Computed properties of W2RuAg (P4/mmm)

This crystal was built from W2RuNi (P4/mmm) by replacing Ni by Ag.

How was it computed?
VASP relaxed the cell in r2SCAN, with PBE PAW potentials (Ru_pv, Ag, W_sv), a 500 eV cutoff, Gaussian smearing of 0.1 eV. That geometry also served for RPA@r2SCAN (VASP). A copy was also relaxed with PBEsol (VASP).

Computing times, on virtual CPUs of a shared Intel Xeon server
Method | k-points | One run
r2SCAN (VASP) | 9×9×9 | 2.5 min on 1 CPU
PBEsol (VASP) | 9×9×9 | 46 s on 1 CPU
r2SCAN-L (VASP) | 9×9×9 | 86 s on 1 CPU
SCAN (VASP) | 9×9×9 | 1.9 min on 2 CPUs
RPA@r2SCAN (VASP) | n/a | 50 min on 16 CPUs
One run is the wall time to compute the 4-atom cell from scratch, at fixed geometry with those k-points, plus any analysis of its bands, orbitals and charges, which differs between methods. The RPA's time for a cell covers about twenty starts of its program, on the primitive cell and several k-meshes, which count as one run.

The RPA's numerical error is about 5 meV per atom in a crystal with a clear gap and 15 in one without, or at times three times that, so it doesn't resolve smaller differences. The density of states is a broadened average over interpolated bands, and can be 20% or more from the value at the Fermi level itself.

Where are the atoms?
The crystal is tetragonal (P4/mmm). Its primitive cell in JSON:
{"lattice_angstrom": [[3.8868, 0.0, 0.0], [0.0, 3.8868, 0.0], [0.0, 0.0, 4.0575]], "species": ["Ag", "Ru", "W", "W"], "fractional": [[0.0, 0.0, 0.0], [0.5, 0.5, 0.0], [0.0, 0.5, 0.5], [0.5, 0.0, 0.5]]}

What does the calculation predict?
Formation energy (eV/atom): r2SCAN gives 0.473, PBEsol gives 0.407, RPA@r2SCAN gives 0.466
Volume per atom (Å³): r2SCAN gives 15.32, PBEsol gives 15.04
Bulk modulus (GPa): r2SCAN gives 275, PBEsol gives 283
Density of states at E_F (states/eV per atom): r2SCAN gives 0.55, PBEsol gives 0.60
Shear modulus (GPa): r2SCAN gives 120, PBEsol gives 126

It has no band gap in r2SCAN, and the states at the Fermi level are mainly W d and Ru d.

What is known of its stability?
At 0 K, PBEsol finds no imaginary vibration at the zone centre, though the machine-learned potential PET-OMat-S finds it unstable, with imaginary vibration in a supercell of 32 atoms (down to 32i cm⁻¹). In r2SCAN it is unstable against its elements.